Relaxed structures: Cu2O

In Cu2O, one Cu atom in 16 was replaced by Mn, Pd or Cd. All runs used one cell of 24 atoms, in which the atoms and the lattice relaxed.

Mn substituting for Cu in Cu2O (Pn-3m), 1 in 16, spin-polarized, relaxed in PBEsol:
{"group": "R-3m", "cell": {"a": 12.183, "c": 7.089}, "sites": [["Cu", "9d", 0, 0.5, 0.5], ["Cu", "18g", 0, 0.2494, 0.5], ["Cu", "18h", 0.084, 0.168, 0.1698], ["Mn", "3b", 0, 0, 0.5], ["O", "6c", 0, 0, 0.2358], ["O", "18h", 0.0004, 0.5002, 0.7573]]}

Pd substituting for Cu in Cu2O (Pn-3m), 1 in 16, relaxed in PBEsol:
{"group": "R-3m", "cell": {"a": 11.729, "c": 7.66}, "sites": [["Cu", "9d", 0, 0.5, 0.5], ["Cu", "18g", 0, 0.24, 0.5], ["Cu", "18h", 0.084, 0.168, 0.1541], ["O", "6c", 0, 0, 0.2363], ["O", "18h", 0.0036, 0.5018, 0.2616], ["Pd", "3b", 0, 0, 0.5]]}

Cd substituting for Cu in Cu2O (Pn-3m), 1 in 16, spin-polarized, relaxed in PBEsol:
{"group": "R-3m", "cell": {"a": 11.419, "c": 8.256}, "sites": [["Cd", "3a", 0, 0, 0], ["Cu", "9e", 0, 0.5, 0], ["Cu", "18f", 0, 0.2466, 0], ["Cu", "18h", 0.0843, 0.1685, 0.6368], ["O", "6c", 0, 0, 0.2724], ["O", "18h", 0.009, 0.5045, 0.7758]]}
